Relaxed structures: GeSi3O8

The Si and Ge atoms of GeSi3O8 were arranged in different patterns on the sites that they share. All patterns used one cell of 24 atoms with 8 of these sites, and the atoms and the lattice relaxed.

GeSi3O8 (Imm2), relaxed in PBE (VASP):
{"group": "Imm2", "cell": {"a": 6.078, "b": 6.082, "c": 10.985}, "sites": [["Ge", "2a", 0, 0, 0.499], ["Ge", "2b", 0, 0.5, 0.626], ["O", "4c", 0.1854, 0, 0.124], ["O", "4c", 0.1917, 0, 0.8767], ["O", "4c", 0.1965, 0, 0.6319], ["O", "4c", 0.1982, 0, 0.3673], ["O", "4d", 0, 0.3014, 0.7563], ["O", "4d", 0, 0.3082, 0.2498], ["O", "4d", 0, 0.3092, 0.4928], ["O", "4d", 0, 0.31, 0.0009], ["Si", "2a", 0, 0, 0.2483], ["Si", "2a", 0, 0, 0.754], ["Si", "2a", 0, 0, 0.9991], ["Si", "2b", 0, 0.5, 0.1263], ["Si", "2b", 0, 0.5, 0.3715], ["Si", "2b", 0, 0.5, 0.8763]]}

GeSi3O8 (Immm), relaxed in PBE (VASP):
{"group": "Immm", "cell": {"a": 6.06, "b": 6.103, "c": 10.981}, "sites": [["Ge", "4i", 0, 0, 0.1275], ["O", "4e", 0.2043, 0, 0], ["O", "4f", 0.1908, 0, 0.5], ["O", "8l", 0, 0.309, 0.3739], ["O", "8l", 0, 0.3138, 0.1238], ["O", "8m", 0.1975, 0, 0.2578], ["Si", "2b", 0, 0.5, 0.5], ["Si", "2d", 0, 0.5, 0], ["Si", "4i", 0, 0, 0.3775], ["Si", "4j", 0, 0.5, 0.2493]]}
